Crystal record: CoAlGe (Pnma)

CoAlGe was built from CoGaGe (Pnma) by replacing Ga by Al.

The geometry is from r2SCAN (VASP, 500 eV cutoff) under symmetry constraints. Values from PBEsol (VASP), the machine-learned potential PET-OMat-S and BEEF-vdW (VASP) follow a separate relaxation.

Computing times, on virtual CPUs of a shared Intel Xeon server
Method | k-points | One run
r2SCAN (VASP) | 5×9×6 | not given
r2SCAN (GPAW) | 5×9×6 | 5.6 min on 8 CPUs
PBEsol (VASP) | 5×9×6 | not given
BEEF-vdW (VASP) | 5×9×6 | not given
PET-OMat-S | n/a | under 1 s on 1 CPU
One run is the wall time to compute the 12-atom cell from scratch, at fixed geometry with those k-points, plus any analysis of its bands, orbitals and charges, which differs between methods.

The properties listed below are for a state with no moment on Co. BEEF-vdW is a GGA with nonlocal correlation for dispersion forces, fitted with surface chemistry in mind. The density of states is a broadened average over interpolated bands, and can be 20% or more from the value at the Fermi level itself.

Property | Method and value
Formation energy (eV/atom) | r2SCAN gives −0.255, PBEsol gives −0.369, PET-OMat-S gives −0.322, BEEF-vdW gives −0.256
Volume per atom (Å³) | r2SCAN gives 14.18, PBEsol gives 14.12, PET-OMat-S gives 14.64, BEEF-vdW gives 14.69
Bulk modulus (GPa) | PET-OMat-S gives 117
Density of states within 0.4 eV of E_F (states/eV per atom) | r2SCAN gives 0.49, PBEsol gives 0.53, BEEF-vdW gives 0.57

It has no band gap in r2SCAN, and the states at the Fermi level are mainly Co d.

At 0 K, PET-OMat-S finds no imaginary vibration in a supercell of 48 atoms.

Orthorhombic, Pnma (No. 62), with a = 7.739 Å, b = 3.937 Å, c = 5.587 Å
Co 4c (0.115, 1/4, 0.010)
Al 4c (0.127, 3/4, 0.270)
Ge 4c (0.363, 1/4, 0.254)